Relaxed structures: NiCu8

In NiCu8, one Cu atom in 24 (next to 10 Cu and 2 Ni) was replaced by Li or Mn. All runs used one cell of 27 atoms, in which the atoms and the lattice relaxed.

NiCu8 (I4/mmm), relaxed in PBEsol:
{"group": "I4/mmm", "cell": {"a": 7.521, "c": 3.556}, "sites": [["Cu", "8h", 0.1656, 0.1656, 0.5], ["Cu", "8i", 0, 0.3321, 0], ["Ni", "2a", 0, 0, 0]]}

Li substituting for Cu (next to 10 Cu and 2 Ni) in NiCu8 (I4/mmm), 1 in 24, relaxed in PBEsol:
{"group": "Fmm2", "cell": {"a": 10.625, "b": 10.674, "c": 10.644}, "sites": [["Cu", "4a", 0, 0, 0.665], ["Cu", "8c", 0, 0.1667, 0.1654], ["Cu", "8c", 0, 0.1672, 0.8345], ["Cu", "8d", 0.165, 0, 0.4998], ["Cu", "8d", 0.1662, 0, 0.1657], ["Cu", "8d", 0.167, 0, 0.8339], ["Cu", "16e", 0.1658, 0.1666, 0], ["Cu", "16e", 0.1659, 0.1667, 0.334], ["Cu", "16e", 0.1662, 0.1666, 0.6661], ["Li", "4a", 0, 0, 0.3345], ["Ni", "4a", 0, 0, 0.0006], ["Ni", "8c", 0, 0.167, 0.5004]]}

Li substituting for Cu (next to 10 Cu and 2 Ni) in NiCu8 (I4/mmm), 1 in 24, relaxed in r2SCAN:
{"group": "Fmm2", "cell": {"a": 10.661, "b": 10.711, "c": 10.683}, "sites": [["Cu", "4a", 0, 0, 0.3351], ["Cu", "8c", 0, 0.1667, 0.8347], ["Cu", "8c", 0, 0.1673, 0.1655], ["Cu", "8d", 0.165, 0, 0.5002], ["Cu", "8d", 0.1662, 0, 0.8344], ["Cu", "8d", 0.167, 0, 0.166], ["Cu", "16e", 0.1658, 0.1666, 0], ["Cu", "16e", 0.1659, 0.1667, 0.6659], ["Cu", "16e", 0.1662, 0.1666, 0.3339], ["Li", "4a", 0, 0, 0.6653], ["Ni", "4a", 0, 0, 0.9994], ["Ni", "8c", 0, 0.167, 0.4996]]}

Mn substituting for Cu (next to 10 Cu and 2 Ni) in NiCu8 (I4/mmm), 1 in 24, spin-polarized, relaxed in PBEsol:
{"group": "Fmm2", "cell": {"a": 10.666, "b": 10.672, "c": 10.678}, "sites": [["Cu", "4a", 0, 0, 0.6652], ["Cu", "8c", 0, 0.1654, 0.1663], ["Cu", "8c", 0, 0.1655, 0.8337], ["Cu", "8c", 0, 0.1688, 0.5012], ["Cu", "8d", 0.1668, 0, 0.834], ["Cu", "8d", 0.1673, 0, 0.1654], ["Cu", "16e", 0.1666, 0.1661, 0.6657], ["Cu", "16e", 0.1672, 0.1673, 0.3337], ["Cu", "16e", 0.1672, 0.1648, 0.0001], ["Mn", "4a", 0, 0, 0.3388], ["Ni", "4a", 0, 0, 0], ["Ni", "8d", 0.1648, 0, 0.4984]]}

Mn substituting for Cu (next to 10 Cu and 2 Ni) in NiCu8 (I4/mmm), 1 in 24, spin-polarized, relaxed in r2SCAN:
{"group": "Fmm2", "cell": {"a": 10.702, "b": 10.727, "c": 10.735}, "sites": [["Cu", "4a", 0, 0, 0.335], ["Cu", "8c", 0, 0.1656, 0.1663], ["Cu", "8c", 0, 0.1661, 0.8344], ["Cu", "8c", 0, 0.1688, 0.4984], ["Cu", "8d", 0.1669, 0, 0.1659], ["Cu", "8d", 0.1678, 0, 0.8352], ["Cu", "16e", 0.1666, 0.1661, 0.3343], ["Cu", "16e", 0.1671, 0.1649, 0.9999], ["Cu", "16e", 0.1678, 0.1677, 0.6662], ["Mn", "4a", 0, 0, 0.662], ["Ni", "4a", 0, 0, 0.9998], ["Ni", "8d", 0.1657, 0, 0.5008]]}
